Pr2NiAs2 (P63/mmc)

The starting structure is that of Tb2NiAs2 (P63/mmc), with Tb replaced by Pr.

VASP relaxed the atoms and the lattice in PBE, with PBE PAW potentials (Ni_pv, As, Pr_3), a 520 eV cutoff, Gaussian smearing of 0.1 eV and 7×7×2 k-points along the computed cell's own vectors. The spins are collinear and spin–orbit coupling is left out, so no moment has an orbital part. An atom's moment is the part within a sphere round it, so the atoms' moments needn't add up to the cell's.

Computing times, on virtual CPUs of a shared Intel Xeon server
Method | k-points | Work | Runs | Total CPU time
PBE (VASP) | 7×7×2 | 1 cell of 10 atoms, relaxed | 6 | 4.2 h
A total includes any relaxation, mostly from another method's geometry, and further runs for band edges, spin states, other properties or references, whose cells and meshes can differ.

The 4f electrons of Pr are frozen in the core, as in Pr³⁺, so no computed moment includes theirs. By Hund's rules the free ion has 3.2 μB, from spin and orbit together, and a crystal's field can lower that. The PBE formation energy is against the pure elements, each relaxed by the same method, and has no fitted corrections. In a test on known compounds, such values lay typically 0.05 eV per atom from measured enthalpies, and over 0.18 in one case of ten. It doesn't show whether the crystal is stable against other compounds.

The crystal is hexagonal, P63/mmc (No. 194), with a = 4.207 Å, c = 15.171 Å. These and the sites are of the conventional cell, and the computed one has 10 atoms.

Element | Site | Position | Spin moment in PBE, without the 4f electrons of Pr (μB)
Ni | 2b | 0, 0, 1/4 | 0.00
As | 2a | 0, 0, 0 | 0.00
As | 2d | 2/3, 1/3, 1/4 | 0.00
Pr | 4f | 1/3, 2/3, 0.1171 | 0.00

Net spin moment of the 10-atom cell, without the 4f electrons of Pr: PBE gives 0.00 μB
Formation energy: PBE gives −1.202 eV/atom
Volume: PBE gives 23.25 Å³ per atom

In PBE the state given has no atom with a moment of 0.1 μB or more, and no gap or one of under 0.1 eV. Its spins started with sizes of 1.5 μB on Ni. The crystal was first relaxed from a start with parallel spins, and two other patterns of signs were then tried at that geometry. Both ended with much the same moments as the first. An order that wasn't tried may lie lower. The relaxation kept the symmetry of the atoms and their starting spins. Any distortions of under 0.02 Å were then averaged out.